Relaxed structures: HfZrMo4

In HfZrMo4, every Hf atom was replaced by Ti, Nb or Ta. Each began in the structure of HfZrMo4, and the atoms and the lattice relaxed within its symmetry.

HfZrMo4 (F-43m), relaxed in MS2 (VASP):
{"group": "F-43m", "cell": {"a": 7.544}, "sites": [["Hf", "4a", 0, 0, 0], ["Mo", "16e", 0.125, 0.125, 0.625], ["Zr", "4c", 0.25, 0.25, 0.25]]}

TiZrMo4 (F-43m), relaxed in r2SCAN (our DFT code):
{"group": "F-43m", "cell": {"a": 7.491}, "sites": [["Mo", "16e", 0.1251, 0.1251, 0.6251], ["Ti", "4a", 0, 0, 0], ["Zr", "4c", 0.25, 0.25, 0.25]]}

TiZrMo4 (F-43m), relaxed in PBEsol (our DFT code):
{"group": "F-43m", "cell": {"a": 7.435}, "sites": [["Mo", "16e", 0.1251, 0.1251, 0.6251], ["Ti", "4a", 0, 0, 0], ["Zr", "4c", 0.25, 0.25, 0.25]]}

TiZrMo4 (F-43m), relaxed in MS2 (VASP):
{"group": "F-43m", "cell": {"a": 7.475}, "sites": [["Mo", "16e", 0.1251, 0.1251, 0.6251], ["Ti", "4a", 0, 0, 0], ["Zr", "4c", 0.25, 0.25, 0.25]]}

TiZrMo4 (F-43m), relaxed in HSE06 (our DFT code):
{"group": "F-43m", "cell": {"a": 7.463}, "sites": [["Mo", "16e", 0.1251, 0.1251, 0.6251], ["Ti", "4a", 0, 0, 0], ["Zr", "4c", 0.25, 0.25, 0.25]]}

NbZrMo4 (F-43m), relaxed in PBEsol (our DFT code):
{"group": "F-43m", "cell": {"a": 7.457}, "sites": [["Mo", "16e", 0.1253, 0.1253, 0.6253], ["Nb", "4a", 0, 0, 0], ["Zr", "4c", 0.25, 0.25, 0.25]]}

NbZrMo4 (F-43m), relaxed in MS2 (VASP):
{"group": "F-43m", "cell": {"a": 7.496}, "sites": [["Mo", "16e", 0.1253, 0.1253, 0.6253], ["Nb", "4a", 0, 0, 0], ["Zr", "4c", 0.25, 0.25, 0.25]]}

NbZrMo4 (F-43m), relaxed in HSE06 (our DFT code):
{"group": "F-43m", "cell": {"a": 7.48}, "sites": [["Mo", "16e", 0.1252, 0.1252, 0.6252], ["Nb", "4a", 0, 0, 0], ["Zr", "4c", 0.25, 0.25, 0.25]]}

TaZrMo4 (F-43m), relaxed in PBEsol (our DFT code):
{"group": "F-43m", "cell": {"a": 7.448}, "sites": [["Mo", "16e", 0.1252, 0.1252, 0.6252], ["Ta", "4a", 0, 0, 0], ["Zr", "4c", 0.25, 0.25, 0.25]]}

TaZrMo4 (F-43m), relaxed in MS2 (VASP):
{"group": "F-43m", "cell": {"a": 7.482}, "sites": [["Mo", "16e", 0.1252, 0.1252, 0.6252], ["Ta", "4a", 0, 0, 0], ["Zr", "4c", 0.25, 0.25, 0.25]]}

TaZrMo4 (F-43m), relaxed in HSE06 (our DFT code):
{"group": "F-43m", "cell": {"a": 7.473}, "sites": [["Mo", "16e", 0.1252, 0.1252, 0.6251], ["Ta", "4a", 0, 0, 0], ["Zr", "4c", 0.25, 0.25, 0.25]]}

TaZrMo4 (F-43m), held on the lattice of HfZrMo4, relaxed in r2SCAN (our DFT code):
{"group": "F-43m", "cell": {"a": 7.569}, "sites": [["Mo", "16e", 0.1252, 0.1252, 0.6252], ["Ta", "4a", 0, 0, 0], ["Zr", "4c", 0.25, 0.25, 0.25]]}

TaZrMo4 (F-43m), held on the lattice of HfZrMo4, relaxed in PBEsol (our DFT code):
{"group": "F-43m", "cell": {"a": 7.511}, "sites": [["Mo", "16e", 0.1252, 0.1252, 0.6252], ["Ta", "4a", 0, 0, 0], ["Zr", "4c", 0.25, 0.25, 0.25]]}

TaZrMo4 (F-43m), held on the lattice of HfZrMo4, relaxed in MS2 (VASP):
{"group": "F-43m", "cell": {"a": 7.544}, "sites": [["Mo", "16e", 0.1253, 0.1253, 0.6253], ["Ta", "4a", 0, 0, 0], ["Zr", "4c", 0.25, 0.25, 0.25]]}

TaZrMo4 (F-43m), held on the lattice of HfZrMo4, relaxed in HSE06 (our DFT code):
{"group": "F-43m", "cell": {"a": 7.549}, "sites": [["Mo", "16e", 0.1252, 0.1252, 0.6252], ["Ta", "4a", 0, 0, 0], ["Zr", "4c", 0.25, 0.25, 0.25]]}
